Relaxed structures: Ti3NbAl8

A uniaxial stress strained Ti3NbAl8 along [010]. Positive strain is tensile. Indices refer to the conventional cell of the ordered crystal (Cm). The atoms and the rest of the lattice relaxed, so that the only stress is the imposed one.

Ti3NbAl8 (Cm), -1% uniaxial strain along [010], relaxed in r2SCAN (VASP):
{"group": "Cm", "cell": {"a": 7.841, "b": 7.889, "c": 6.396, "beta": 107.84}, "sites": [["Al", "2a", 0.0012, 0.5, 0.0016], ["Al", "2a", 0.4995, 0.5, 0.0012], ["Al", "4b", 0.086, 0.2509, 0.344], ["Al", "4b", 0.2506, 0.2508, 0.0022], ["Al", "4b", 0.413, 0.25, 0.6522], ["Nb", "2a", 0.1729, 0, 0.6922], ["Ti", "2a", 0.1719, 0.5, 0.6884], ["Ti", "2a", 0.3276, 0, 0.3098], ["Ti", "2a", 0.3277, 0.5, 0.3102]]}

Ti3NbAl8 (Cm), -1% uniaxial strain along [010], relaxed in PBEsol (VASP):
{"group": "Cm", "cell": {"a": 7.822, "b": 7.855, "c": 6.387, "beta": 107.82}, "sites": [["Al", "2a", 0.0012, 0.5, 0.0016], ["Al", "2a", 0.4995, 0.5, 0.0012], ["Al", "4b", 0.0862, 0.2509, 0.3448], ["Al", "4b", 0.2506, 0.2509, 0.0022], ["Al", "4b", 0.4128, 0.25, 0.6514], ["Nb", "2a", 0.173, 0, 0.6922], ["Ti", "2a", 0.1719, 0.5, 0.6886], ["Ti", "2a", 0.3275, 0, 0.3096], ["Ti", "2a", 0.3277, 0.5, 0.3099]]}

Ti3NbAl8 (Cm), +1% uniaxial strain along [010], relaxed in r2SCAN (VASP):
{"group": "Cm", "cell": {"a": 7.797, "b": 8.049, "c": 6.367, "beta": 107.83}, "sites": [["Al", "2a", 0.0014, 0.5, 0.0015], ["Al", "2a", 0.4993, 0.5, 0.0011], ["Al", "4b", 0.0859, 0.2509, 0.3437], ["Al", "4b", 0.2505, 0.2506, 0.0019], ["Al", "4b", 0.4132, 0.25, 0.6528], ["Nb", "2a", 0.1727, 0, 0.6912], ["Ti", "2a", 0.1716, 0.5, 0.6872], ["Ti", "2a", 0.3279, 0.5, 0.3114], ["Ti", "2a", 0.3279, 0, 0.3109]]}

Ti3NbAl8 (Cm), +1% uniaxial strain along [010], relaxed in PBEsol (VASP):
{"group": "Cm", "cell": {"a": 7.775, "b": 8.013, "c": 6.356, "beta": 107.81}, "sites": [["Al", "2a", 0.0014, 0.5, 0.0015], ["Al", "2a", 0.4993, 0.5, 0.0011], ["Al", "4b", 0.0861, 0.2509, 0.3443], ["Al", "4b", 0.2505, 0.2507, 0.0019], ["Al", "4b", 0.413, 0.2501, 0.6522], ["Nb", "2a", 0.1728, 0, 0.691], ["Ti", "2a", 0.1716, 0.5, 0.6873], ["Ti", "2a", 0.3279, 0, 0.3109], ["Ti", "2a", 0.3279, 0.5, 0.3112]]}

Ti3NbAl8 (Cm), +2% uniaxial strain along [010], relaxed in r2SCAN (VASP):
{"group": "Cm", "cell": {"a": 7.775, "b": 8.128, "c": 6.353, "beta": 107.84}, "sites": [["Al", "2a", 0.0014, 0.5, 0.0014], ["Al", "2a", 0.4992, 0.5, 0.0011], ["Al", "4b", 0.0859, 0.2509, 0.3435], ["Al", "4b", 0.2505, 0.2506, 0.0017], ["Al", "4b", 0.4133, 0.25, 0.6531], ["Nb", "2a", 0.1726, 0, 0.6906], ["Ti", "2a", 0.1714, 0.5, 0.6866], ["Ti", "2a", 0.3281, 0.5, 0.312], ["Ti", "2a", 0.3281, 0, 0.3115]]}

Ti3NbAl8 (Cm), +2% uniaxial strain along [010], relaxed in PBEsol (VASP):
{"group": "Cm", "cell": {"a": 7.752, "b": 8.093, "c": 6.342, "beta": 107.8}, "sites": [["Al", "2a", 0.0015, 0.5, 0.0015], ["Al", "2a", 0.4992, 0.5, 0.0011], ["Al", "4b", 0.086, 0.2508, 0.3441], ["Al", "4b", 0.2505, 0.2506, 0.0018], ["Al", "4b", 0.4131, 0.2501, 0.6526], ["Nb", "2a", 0.1727, 0, 0.6905], ["Ti", "2a", 0.1714, 0.5, 0.6866], ["Ti", "2a", 0.328, 0.5, 0.3119], ["Ti", "2a", 0.3281, 0, 0.3115]]}

Ti3NbAl8 (Cm), +2% uniaxial strain along [010], other dimensions held, relaxed in r2SCAN (VASP):
{"group": "Cm", "cell": {"a": 7.819, "b": 8.128, "c": 6.381, "beta": 107.83}, "sites": [["Al", "2a", 0.0013, 0.5, 0.0014], ["Al", "2a", 0.4993, 0.5, 0.001], ["Al", "4b", 0.086, 0.2509, 0.344], ["Al", "4b", 0.2505, 0.2506, 0.0018], ["Al", "4b", 0.4131, 0.25, 0.6527], ["Nb", "2a", 0.1727, 0, 0.6911], ["Ti", "2a", 0.1716, 0.5, 0.687], ["Ti", "2a", 0.328, 0.5, 0.3115], ["Ti", "2a", 0.328, 0, 0.3111]]}

Ti3NbAl8 (Cm), +2% uniaxial strain along [010], other dimensions held, relaxed in PBEsol (VASP):
{"group": "Cm", "cell": {"a": 7.798, "b": 8.093, "c": 6.371, "beta": 107.81}, "sites": [["Al", "2a", 0.0014, 0.5, 0.0015], ["Al", "2a", 0.4992, 0.5, 0.001], ["Al", "4b", 0.0861, 0.2508, 0.3446], ["Al", "4b", 0.2505, 0.2506, 0.0018], ["Al", "4b", 0.413, 0.2501, 0.6521], ["Nb", "2a", 0.1728, 0, 0.691], ["Ti", "2a", 0.1715, 0.5, 0.6871], ["Ti", "2a", 0.3279, 0, 0.3111], ["Ti", "2a", 0.328, 0.5, 0.3114]]}
